Relaxed structures: NbCo2

In NbCo2, every Co atom was replaced by Ni, Ru, Rh or Pt. Each began in the structure of NbCo2, and the atoms and the lattice relaxed within its symmetry.

NbCo2 (Fd-3m), relaxed in SG4 (VASP):
{"group": "Fd-3m", "origin": 2, "cell": {"a": 6.642}, "sites": [["Co", "16d", 0, 0, 0.5], ["Nb", "8a", 0.125, 0.125, 0.125]]}

NbCo2 (Fd-3m), relaxed in optB86b-vdW (VASP):
{"group": "Fd-3m", "origin": 2, "cell": {"a": 6.675}, "sites": [["Co", "16d", 0, 0, 0.5], ["Nb", "8a", 0.125, 0.125, 0.125]]}

NbCo2 (Fd-3m), relaxed in SCAN (VASP):
{"group": "Fd-3m", "origin": 2, "cell": {"a": 6.65}, "sites": [["Co", "16d", 0, 0, 0.5], ["Nb", "8a", 0.125, 0.125, 0.125]]}

NbNi2 (Fd-3m), relaxed in SG4 (VASP):
{"group": "Fd-3m", "origin": 2, "cell": {"a": 6.702}, "sites": [["Nb", "8a", 0.125, 0.125, 0.125], ["Ni", "16d", 0, 0, 0.5]]}

NbNi2 (Fd-3m), relaxed in optB86b-vdW (VASP):
{"group": "Fd-3m", "origin": 2, "cell": {"a": 6.739}, "sites": [["Nb", "8a", 0.125, 0.125, 0.125], ["Ni", "16d", 0, 0, 0.5]]}

NbNi2 (Fd-3m), relaxed in SCAN (VASP):
{"group": "Fd-3m", "origin": 2, "cell": {"a": 6.704}, "sites": [["Nb", "8a", 0.125, 0.125, 0.125], ["Ni", "16d", 0, 0, 0.5]]}

NbNi2 (Fd-3m), relaxed in HSE12 (our DFT code):
{"group": "Fd-3m", "origin": 2, "cell": {"a": 6.707}, "sites": [["Nb", "8a", 0.125, 0.125, 0.125], ["Ni", "16d", 0, 0, 0.5]]}

NbRu2 (Fd-3m), unstable to distortion according to a learned potential, relaxed in r2SCAN (our DFT code):
{"group": "Fd-3m", "origin": 2, "cell": {"a": 7.176}, "sites": [["Nb", "8a", 0.125, 0.125, 0.125], ["Ru", "16d", 0, 0, 0.5]]}

NbRu2 (Fd-3m), unstable to distortion according to a learned potential, relaxed in SG4 (VASP):
{"group": "Fd-3m", "origin": 2, "cell": {"a": 7.137}, "sites": [["Nb", "8a", 0.125, 0.125, 0.125], ["Ru", "16d", 0, 0, 0.5]]}

NbRu2 (Fd-3m), unstable to distortion according to a learned potential, relaxed in optB86b-vdW (VASP):
{"group": "Fd-3m", "origin": 2, "cell": {"a": 7.174}, "sites": [["Nb", "8a", 0.125, 0.125, 0.125], ["Ru", "16d", 0, 0, 0.5]]}

NbRu2 (Fd-3m), unstable to distortion according to a learned potential, relaxed in SCAN (VASP):
{"group": "Fd-3m", "origin": 2, "cell": {"a": 7.151}, "sites": [["Nb", "8a", 0.125, 0.125, 0.125], ["Ru", "16d", 0, 0, 0.5]]}

NbRu2 (Fd-3m), unstable to distortion according to a learned potential, relaxed in HSE06 (our DFT code):
{"group": "Fd-3m", "origin": 2, "cell": {"a": 7.131}, "sites": [["Nb", "8a", 0.125, 0.125, 0.125], ["Ru", "16d", 0, 0, 0.5]]}

NbRu2 (Fd-3m), unstable to distortion according to a learned potential, relaxed in HSE12 (our DFT code):
{"group": "Fd-3m", "origin": 2, "cell": {"a": 7.118}, "sites": [["Nb", "8a", 0.125, 0.125, 0.125], ["Ru", "16d", 0, 0, 0.5]]}

NbRh2 (Fd-3m), unstable to distortion according to a learned potential, relaxed in SG4 (VASP):
{"group": "Fd-3m", "origin": 2, "cell": {"a": 7.14}, "sites": [["Nb", "8a", 0.125, 0.125, 0.125], ["Rh", "16d", 0, 0, 0.5]]}

NbRh2 (Fd-3m), unstable to distortion according to a learned potential, relaxed in optB86b-vdW (VASP):
{"group": "Fd-3m", "origin": 2, "cell": {"a": 7.18}, "sites": [["Nb", "8a", 0.125, 0.125, 0.125], ["Rh", "16d", 0, 0, 0.5]]}

NbRh2 (Fd-3m), unstable to distortion according to a learned potential, relaxed in SCAN (VASP):
{"group": "Fd-3m", "origin": 2, "cell": {"a": 7.15}, "sites": [["Nb", "8a", 0.125, 0.125, 0.125], ["Rh", "16d", 0, 0, 0.5]]}

NbPt2 (Fd-3m), unstable to distortion according to a learned potential, relaxed in SG4 (VASP):
{"group": "Fd-3m", "origin": 2, "cell": {"a": 7.296}, "sites": [["Nb", "8a", 0.125, 0.125, 0.125], ["Pt", "16d", 0, 0, 0.5]]}

NbPt2 (Fd-3m), unstable to distortion according to a learned potential, relaxed in optB86b-vdW (VASP):
{"group": "Fd-3m", "origin": 2, "cell": {"a": 7.351}, "sites": [["Nb", "8a", 0.125, 0.125, 0.125], ["Pt", "16d", 0, 0, 0.5]]}

NbPt2 (Fd-3m), unstable to distortion according to a learned potential, relaxed in SCAN (VASP):
{"group": "Fd-3m", "origin": 2, "cell": {"a": 7.25}, "sites": [["Nb", "8a", 0.125, 0.125, 0.125], ["Pt", "16d", 0, 0, 0.5]]}

NbPt2 (Fd-3m), held on the lattice of NbCo2, relaxed in r2SCAN (our DFT code):
{"group": "Fd-3m", "origin": 2, "cell": {"a": 6.674}, "sites": [["Nb", "8a", 0.125, 0.125, 0.125], ["Pt", "16d", 0, 0, 0.5]]}

NbPt2 (Fd-3m), held on the lattice of NbCo2, relaxed in PBEsol (our DFT code):
{"group": "Fd-3m", "origin": 2, "cell": {"a": 6.646}, "sites": [["Nb", "8a", 0.125, 0.125, 0.125], ["Pt", "16d", 0, 0, 0.5]]}

NbPt2 (Fd-3m), held on the lattice of NbCo2, relaxed in SG4 (VASP):
{"group": "Fd-3m", "origin": 2, "cell": {"a": 6.641}, "sites": [["Nb", "8a", 0.125, 0.125, 0.125], ["Pt", "16d", 0, 0, 0.5]]}

NbPt2 (Fd-3m), held on the lattice of NbCo2, relaxed in optB86b-vdW (VASP):
{"group": "Fd-3m", "origin": 2, "cell": {"a": 6.675}, "sites": [["Nb", "8a", 0.125, 0.125, 0.125], ["Pt", "16d", 0, 0, 0.5]]}

NbPt2 (Fd-3m), held on the lattice of NbCo2, relaxed in SCAN (VASP):
{"group": "Fd-3m", "origin": 2, "cell": {"a": 6.65}, "sites": [["Nb", "8a", 0.125, 0.125, 0.125], ["Pt", "16d", 0, 0, 0.5]]}

NbPt2 (Fd-3m), held on the lattice of NbCo2, relaxed in HSE06 (our DFT code):
{"group": "Fd-3m", "origin": 2, "cell": {"a": 6.653}, "sites": [["Nb", "8a", 0.125, 0.125, 0.125], ["Pt", "16d", 0, 0, 0.5]]}

NbPt2 (Fd-3m), held on the lattice of NbCo2, relaxed in HSE12 (our DFT code):
{"group": "Fd-3m", "origin": 2, "cell": {"a": 6.654}, "sites": [["Nb", "8a", 0.125, 0.125, 0.125], ["Pt", "16d", 0, 0, 0.5]]}
